Relaxed structures: Ru3NiAl4

In Ru3NiAl4, every Ni atom was replaced by Cu, Rh or Pt. Each began in the structure of Ru3NiAl4, and the atoms and the lattice relaxed within its symmetry.

Ru3NiAl4 (Pmmm), relaxed in OFR2 (VASP):
{"group": "Pmmm", "cell": {"a": 3.005, "b": 4.13, "c": 8.282}, "sites": [["Al", "1f", 0.5, 0.5, 0], ["Al", "1h", 0.5, 0.5, 0.5], ["Al", "2s", 0.5, 0, 0.2498], ["Ni", "1a", 0, 0, 0], ["Ru", "1c", 0, 0, 0.5], ["Ru", "2r", 0, 0.5, 0.2398]]}

Ru3CuAl4 (Pmmm), relaxed in OFR2 (VASP):
{"group": "Pmmm", "cell": {"a": 3.055, "b": 4.119, "c": 8.317}, "sites": [["Al", "1f", 0.5, 0.5, 0], ["Al", "1h", 0.5, 0.5, 0.5], ["Al", "2s", 0.5, 0, 0.259], ["Cu", "1a", 0, 0, 0], ["Ru", "1c", 0, 0, 0.5], ["Ru", "2r", 0, 0.5, 0.2352]]}

Ru3RhAl4 (Pmmm), relaxed in PBEsol (our DFT code):
{"group": "Pmmm", "cell": {"a": 2.967, "b": 4.21, "c": 8.423}, "sites": [["Al", "1f", 0.5, 0.5, 0], ["Al", "1h", 0.5, 0.5, 0.5], ["Al", "2s", 0.5, 0, 0.2521], ["Rh", "1a", 0, 0, 0], ["Ru", "1c", 0, 0, 0.5], ["Ru", "2r", 0, 0.5, 0.2484]]}

Ru3RhAl4 (Pmmm), relaxed in OFR2 (VASP):
{"group": "Pmmm", "cell": {"a": 2.968, "b": 4.211, "c": 8.426}, "sites": [["Al", "1f", 0.5, 0.5, 0], ["Al", "1h", 0.5, 0.5, 0.5], ["Al", "2s", 0.5, 0, 0.2524], ["Rh", "1a", 0, 0, 0], ["Ru", "1c", 0, 0, 0.5], ["Ru", "2r", 0, 0.5, 0.2482]]}

Ru3PtAl4 (Pmmm), relaxed in OFR2 (VASP):
{"group": "Pmmm", "cell": {"a": 3.033, "b": 4.192, "c": 8.404}, "sites": [["Al", "1f", 0.5, 0.5, 0], ["Al", "1h", 0.5, 0.5, 0.5], ["Al", "2s", 0.5, 0, 0.2583], ["Pt", "1a", 0, 0, 0], ["Ru", "1c", 0, 0, 0.5], ["Ru", "2r", 0, 0.5, 0.2448]]}

Ru3PtAl4 (Pmmm), held on the lattice of Ru3NiAl4, relaxed in r2SCAN (our DFT code):
{"group": "Pmmm", "cell": {"a": 3.012, "b": 4.135, "c": 8.297}, "sites": [["Al", "1f", 0.5, 0.5, 0], ["Al", "1h", 0.5, 0.5, 0.5], ["Al", "2s", 0.5, 0, 0.2585], ["Pt", "1a", 0, 0, 0], ["Ru", "1c", 0, 0, 0.5], ["Ru", "2r", 0, 0.5, 0.2449]]}

Ru3PtAl4 (Pmmm), held on the lattice of Ru3NiAl4, relaxed in PBEsol (our DFT code):
{"group": "Pmmm", "cell": {"a": 3.0, "b": 4.134, "c": 8.285}, "sites": [["Al", "1f", 0.5, 0.5, 0], ["Al", "1h", 0.5, 0.5, 0.5], ["Al", "2s", 0.5, 0, 0.2581], ["Pt", "1a", 0, 0, 0], ["Ru", "1c", 0, 0, 0.5], ["Ru", "2r", 0, 0.5, 0.2453]]}

Ru3PtAl4 (Pmmm), held on the lattice of Ru3NiAl4, relaxed in OFR2 (VASP):
{"group": "Pmmm", "cell": {"a": 3.005, "b": 4.13, "c": 8.282}, "sites": [["Al", "1f", 0.5, 0.5, 0], ["Al", "1h", 0.5, 0.5, 0.5], ["Al", "2s", 0.5, 0, 0.2582], ["Pt", "1a", 0, 0, 0], ["Ru", "1c", 0, 0, 0.5], ["Ru", "2r", 0, 0.5, 0.2451]]}
